Crystal record: AgCo2BO4 (I-42m)

AgCo2BO4 was built from AgZn2BO4 (I-42m) by replacing Zn by Co.

r2SCAN: meta-GGA DFT (our DFT code), gave the structure
HSE06: hybrid DFT (our DFT code), relaxed for itself
PBEsol: plane-wave DFT (our DFT code), relaxed for itself

Computing times, on virtual CPUs of a shared AMD EPYC server
Method | k-points | One run
r2SCAN (our DFT code) | 11×11×11 | 1.7 min on 2 CPUs
PBEsol (our DFT code) | 11×11×11 | 1.8 min on 1 CPU
LAK (VASP) | 11×11×11 | not given
TASK (VASP) | 11×11×11 | not given
HSE12 (VASP) | 3×3×3 | not given
HSE06 (our DFT code) | 3×3×3 | 45 s on 1 CPU
One run is the wall time to compute the 8-atom cell from scratch, at fixed geometry with those k-points, plus any analysis of its bands, orbitals and charges, which differs between methods. Semilocal runs correct the energies, forces and stresses of HSE12 (VASP) and HSE06 (our DFT code) for a coarse k-mesh, and a single run's time leaves them out.

The HSE06 k-mesh is coarse, which can put its gap about 0.05 eV off. Bulk AgCo2BO4 was computed with parallel spins. At its relaxed geometry under PBEsol, the lower of two antiparallel starts ends about 20 meV per magnetic atom lower, so the moment, gap and stability given are not the ground state's.

Band gap (eV): r2SCAN gives 0.81, HSE06 gives 2.18, PBEsol gives 0.04
Formation energy (eV/atom): r2SCAN gives −1.387, HSE06 gives −1.573, PBEsol gives −1.060
Spin moment per atom (μB): r2SCAN gives 0.75, HSE06 gives 0.75, PBEsol gives 0.75
Volume per atom (Å³): r2SCAN gives 10.33, HSE06 gives 10.44, PBEsol gives 10.10
Bulk modulus (GPa): PBEsol gives 174
Harmonic-mean electron mass (m_e): r2SCAN gives 0.344, HSE06 gives 0.365

In r2SCAN the valence edge is mainly Co d. The hybrid HSE12 in the program VASP disagrees on the band gap, giving 2.74 eV.

At 0 K, r2SCAN finds no imaginary vibration at the zone centre.

data_AgCo2BO4
_symmetry_space_group_name_H-M 'I-42m'
_symmetry_Int_Tables_number 121
_cell_length_a 4.716
_cell_length_b 4.716
_cell_length_c 7.433
_cell_angle_alpha 90
_cell_angle_beta 90
_cell_angle_gamma 90
loop_
_atom_site_label
_atom_site_fract_x
_atom_site_fract_y
_atom_site_fract_z
B1 0 0 0.5
O1 0.3213 0.3213 0.1183
Co1 0 0.5 0.25
Ag1 0 0 0

Co has 4 O at 1.99 Å; Ag has 4 O at 2.32 Å; B has 4 O at 1.48 Å.